Relaxed structures: CuI

In CuI, every I atom was replaced by Cl or Br. Each began in the structure of CuI, and the atoms and the lattice relaxed within its symmetry.

CuI (F-43m), relaxed in PBE (Quantum ESPRESSO):
{"group": "F-43m", "cell": {"a": 6.071}, "sites": [["Cu", "4c", 0.25, 0.25, 0.25], ["I", "4a", 0, 0, 0]]}

CuCl (F-43m), relaxed in PBE (Quantum ESPRESSO):
{"group": "F-43m", "cell": {"a": 5.421}, "sites": [["Cl", "4a", 0, 0, 0], ["Cu", "4c", 0.25, 0.25, 0.25]]}

CuBr (F-43m), relaxed in PBE (Quantum ESPRESSO):
{"group": "F-43m", "cell": {"a": 5.724}, "sites": [["Br", "4a", 0, 0, 0], ["Cu", "4c", 0.25, 0.25, 0.25]]}
